Computed properties of MnVRh2 (P4/mmm)

This crystal was built from VRh (P4/mmm) by making a 1 + 1 superlattice of V and Mn (001) planes.

Structure relaxed by PBEsol in our DFT code. Also run on that structure: LDA (VASP). Relaxed separately: the machine-learned potential MACE-MPA-0.

Computing times, on virtual CPUs of a shared AMD EPYC server
Method | k-points | One run
PBEsol (our DFT code) | 14×14×5 | 39 s on 1 CPU
LDA (VASP) | 14×14×5 | not given
RPA@PBEsol (VASP) | n/a | not given
MACE-MPA-0 | n/a | under 1 s on 1 CPU
PBEsol+DMFT (w2dynamics) | 12×12×6 | not given
One run is the wall time to compute the 4-atom cell from scratch, at fixed geometry with those k-points, plus any analysis of its bands, orbitals and charges, which differs between methods. The RPA's time for a cell covers about twenty starts of its program, on the primitive cell and several k-meshes, which count as one run. DMFT's k-points and times are for primitive cells, which can have fewer atoms, and one run covers its bands and all the iterations of its loop.

PBEsol: This metal's shear constants change too much with the k-mesh or smearing to give. The formation energy's elemental references include antiferromagnetic fcc Mn. Bulk MnVRh2 (1 + 1 superlattice) was computed with parallel spins. At its relaxed geometry under PBEsol, the lower of two antiparallel starts ends about 320 meV per magnetic atom lower, so the moment, gap and stability given are not the ground state's.

Property | PBEsol | MACE-MPA-0 | LDA
Formation energy (eV/atom) | −0.202 | −0.281 | n/a
Spin moment per atom (μB) | 0.83 | n/a | 0.70
Volume per atom (Å³) | 13.19 | 14.17 | n/a
Bulk modulus (GPa) | 180 | 160 | n/a

It has no band gap in PBEsol, and the states at the Fermi level are mainly V d, Mn d and Rh d. SCAN+rVV10 in the program VASP has no result, as it relaxes the crystal to another structure. r2SCAN in our DFT code has no result, as it relaxes the crystal to another structure. Dynamical mean-field theory (PBEsol+DMFT in w2dynamics; U = 6 eV and J = 0.76 eV on Mn d; U = 4.5 eV and J = 0.67 eV on Rh d; U = 4.9 eV and J = 0.64 eV on V d) describes the paramagnet at 600 K. Such results depend on U and J. The paramagnet is a bad metal, in which d electrons of Mn scatter too strongly to form quasiparticles, so it has no mass enhancement. It has unscreened d moments of up to 3.5 μB.

At 0 K, PBEsol finds no imaginary vibration at the zone centre, though MACE-MPA-0 finds a vibration that is very soft or unstable. The RPA's numerical error is about 5 meV per atom in a crystal with a clear gap and 15 in one without (40 in a magnetic metal), or at times three times that, so it doesn't resolve smaller differences. Its formation energies count from magnetic elements whose own energies can be 0.1 to 0.2 eV per atom off. In RPA@PBEsol (VASP), at the PBEsol geometry and so with some strain energy, this crystal's formation energy from the elements is −0.279 eV/atom.

data_MnVRh2
_symmetry_space_group_name_H-M 'P4/mmm'
_symmetry_Int_Tables_number 123
_cell_length_a 2.727
_cell_length_b 2.727
_cell_length_c 7.093
_cell_angle_alpha 90
_cell_angle_beta 90
_cell_angle_gamma 90
loop_
_atom_site_label
_atom_site_fract_x
_atom_site_fract_y
_atom_site_fract_z
Mn1 0 0 0
V1 0 0 0.5
Rh1 0.5 0.5 0.2536